Computed properties of AgAlPbO4 (I-4)

This crystal was built from AgAlGeO4 (I-4) by rearranging the Al and Ge atoms into a pattern of space group I-4, then replacing Ge by Pb.

We optimised the atoms and lattice with plane-wave r2SCAN in VASP, keeping the symmetry. For comparison we relaxed it with PBEsol (VASP) and the machine-learned potential MACE-MPA-0.

Computing times, on virtual CPUs of a shared Intel Xeon server
Method | k-points | One run
r2SCAN (VASP) | 6×6×6 | 4.3 min on 8 CPUs
PBEsol (VASP) | 6×6×6 | 3.4 min on 6 CPUs
HLE17 (VASP) | 6×6×6 | 12 min on 4 CPUs
HSE06 (VASP) | 3×3×3 | 18 min on 16 CPUs
MACE-MPA-0 | n/a | under 1 s on 1 CPU
One run is the wall time to compute the 21-atom cell from scratch, at fixed geometry with those k-points, plus any analysis of its bands, orbitals and charges, which differs between methods.

The density of states is a broadened average over interpolated bands, and can be 20% or more from the value at the Fermi level itself.

data_AgAlPbO4
_symmetry_space_group_name_H-M 'I-4'
_symmetry_Int_Tables_number 82
_cell_length_a 5.042
_cell_length_b 5.042
_cell_length_c 27.36
_cell_angle_alpha 90
_cell_angle_beta 90
_cell_angle_gamma 90
loop_
_atom_site_label
_atom_site_fract_x
_atom_site_fract_y
_atom_site_fract_z
O1 0.2696 0.3172 0.3562
O2 0.251 0.1502 0.2144
O3 0.2345 0.2981 0.0463
Al1 0 0 0.18
Pb1 0 0 0.5
Pb2 0 0.5 0.0991
Al2 0.5 0 0.25
Ag1 0 0 0
Ag2 0 0 0.3064

Method | Formation energy (eV/atom) | Volume per atom (Å³) | Bulk modulus (GPa) | Density of states within 0.4 eV of E_F (states/eV per atom)
r2SCAN | −1.454 | 16.56 | n/a | 0.26
PBEsol | −1.317 | 16.34 | n/a | 0.28
MACE-MPA-0 | −1.447 | 17.34 | 39 | n/a

It has no band gap in r2SCAN, and the states at the Fermi level are mainly Ag d and O p.

At 0 K, MACE-MPA-0 finds no imaginary vibration at the zone centre.